Relaxed structures: SrRh4Si3

One point defect at a time was put into SrRh4Si3: Sr vacancy; Si interstitial; Sr interstitial. The perfect cell has 32 atoms. Its lattice was held, and the atoms relaxed.

A neutral Sr vacancy in SrRh4Si3 (P4/mmm), 32-atom cell, relaxed in r2SCAN:
{"group": "I4/mmm", "cell": {"a": 8.101, "c": 16.186}, "sites": [["Rh", "16n", 0, 0.2486, 0.1651], ["Rh", "16n", 0, 0.2503, 0.339], ["Si", "4d", 0, 0.5, 0.25], ["Si", "4e", 0, 0, 0.2528], ["Si", "16m", 0.2457, 0.2457, 0.0912], ["Sr", "2b", 0, 0, 0.5], ["Sr", "4c", 0, 0.5, 0]]}

A neutral Sr vacancy in SrRh4Si3 (P4/mmm), 32-atom cell, relaxed in PBEsol:
{"group": "I4/mmm", "cell": {"a": 8.058, "c": 15.934}, "sites": [["Rh", "16n", 0, 0.2483, 0.1641], ["Rh", "16n", 0, 0.2505, 0.3403], ["Si", "4d", 0, 0.5, 0.25], ["Si", "4e", 0, 0, 0.2532], ["Si", "16m", 0.245, 0.245, 0.0871], ["Sr", "2b", 0, 0, 0.5], ["Sr", "4c", 0, 0.5, 0]]}

A neutral Si interstitial in SrRh4Si3 (P4/mmm), 32-atom cell, relaxed in r2SCAN:
{"group": "I4/mmm", "cell": {"a": 8.101, "c": 16.186}, "sites": [["Rh", "16n", 0, 0.2491, 0.4123], ["Rh", "16n", 0, 0.2519, 0.0882], ["Si", "2b", 0, 0, 0.5], ["Si", "4e", 0, 0, 0.1594], ["Si", "4e", 0, 0, 0.3335], ["Si", "8g", 0, 0.5, 0.1637], ["Si", "8h", 0.2445, 0.2445, 0], ["Sr", "8f", 0.25, 0.25, 0.25]]}

A neutral Si interstitial in SrRh4Si3 (P4/mmm), 32-atom cell, relaxed in PBEsol:
{"group": "I4/mmm", "cell": {"a": 8.058, "c": 15.934}, "sites": [["Rh", "16n", 0, 0.2495, 0.4114], ["Rh", "16n", 0, 0.2521, 0.089], ["Si", "2b", 0, 0, 0.5], ["Si", "4e", 0, 0, 0.1622], ["Si", "4e", 0, 0, 0.3305], ["Si", "8g", 0, 0.5, 0.1666], ["Si", "8h", 0.2444, 0.2444, 0], ["Sr", "8f", 0.25, 0.25, 0.25]]}

A neutral Sr interstitial in SrRh4Si3 (P4/mmm), 32-atom cell, relaxed in r2SCAN:
{"group": "I4/mmm", "cell": {"a": 8.101, "c": 16.186}, "sites": [["Rh", "16n", 0, 0.2513, 0.0893], ["Rh", "16n", 0, 0.2601, 0.4045], ["Si", "4e", 0, 0, 0.1607], ["Si", "4e", 0, 0, 0.327], ["Si", "8g", 0, 0.5, 0.1686], ["Si", "8h", 0.2409, 0.2409, 0], ["Sr", "2b", 0, 0, 0.5], ["Sr", "8f", 0.25, 0.25, 0.25]]}

A neutral Sr interstitial in SrRh4Si3 (P4/mmm), 32-atom cell, relaxed in PBEsol:
{"group": "I4/mmm", "cell": {"a": 8.058, "c": 15.934}, "sites": [["Rh", "16n", 0, 0.2513, 0.0898], ["Rh", "16n", 0, 0.2602, 0.4045], ["Si", "4e", 0, 0, 0.1627], ["Si", "4e", 0, 0, 0.3258], ["Si", "8g", 0, 0.5, 0.1705], ["Si", "8h", 0.242, 0.242, 0], ["Sr", "2b", 0, 0, 0.5], ["Sr", "8f", 0.25, 0.25, 0.25]]}
